Orthorhombic ZrCo7Si8 from first principles

ZrCo7Si8 was built from ZrTi7Si8 (Pmm2; itself made from TiSi by substitution) by replacing Ti by Co.

How was it computed?
We optimised the atoms and lattice with plane-wave PBEsol in GPAW, keeping the symmetry. For comparison we relaxed it with the machine-learned potential MACE-MPA-0.

Computing times, on virtual CPUs of a shared server
Method | k-points | One run
PBEsol (GPAW) | 4×4×7 | 12 min on 8 CPUs
MACE-MPA-0 | n/a | under 1 s on 1 CPU
One run is the wall time to compute the 16-atom cell from scratch, at fixed geometry with those k-points, plus any analysis of its bands, orbitals and charges, which differs between methods.

The cell's proportions changed by 32% as it relaxed. A machine-learned potential finds that this structure, once disturbed, distorts and gains at least 41 meV per atom. The density of states is a broadened average over interpolated bands, and can be 20% or more from the value at the Fermi level itself. The spins were started parallel, and another order may lie lower.

Where are the atoms?
data_ZrCo7Si8
_symmetry_space_group_name_H-M 'Pmmm'
_symmetry_Int_Tables_number 47
_cell_length_a 3.736
_cell_length_b 6.243
_cell_length_c 7.891
_cell_angle_alpha 90
_cell_angle_beta 90
_cell_angle_gamma 90
loop_
_atom_site_label
_atom_site_fract_x
_atom_site_fract_y
_atom_site_fract_z
Si1 0 0.2927 0
Si2 0.5 0.2584 0.2676
Si3 0 0.2483 0.5
Co1 0.5 0.5 0
Co2 0 0.5 0.2701
Co3 0 0 0.2804
Co4 0.5 0.5 0.5
Co5 0.5 0 0.5
Zr1 0.5 0 0

What does the calculation predict?
Property | PBEsol | MACE-MPA-0
Formation energy (eV/atom) | −0.471 | −0.375
Spin moment per atom (μB) | 0.07 | n/a
Volume per atom (Å³) | 11.50 | 11.71
Density of states within 0.4 eV of E_F (states/eV per atom) | 0.57 | n/a

It has no band gap in PBEsol, and the states at the Fermi level are mainly Co d.

What is known of its stability?
At 0 K, MACE-MPA-0 finds it unstable, with imaginary vibration at the zone centre (down to 175i cm⁻¹).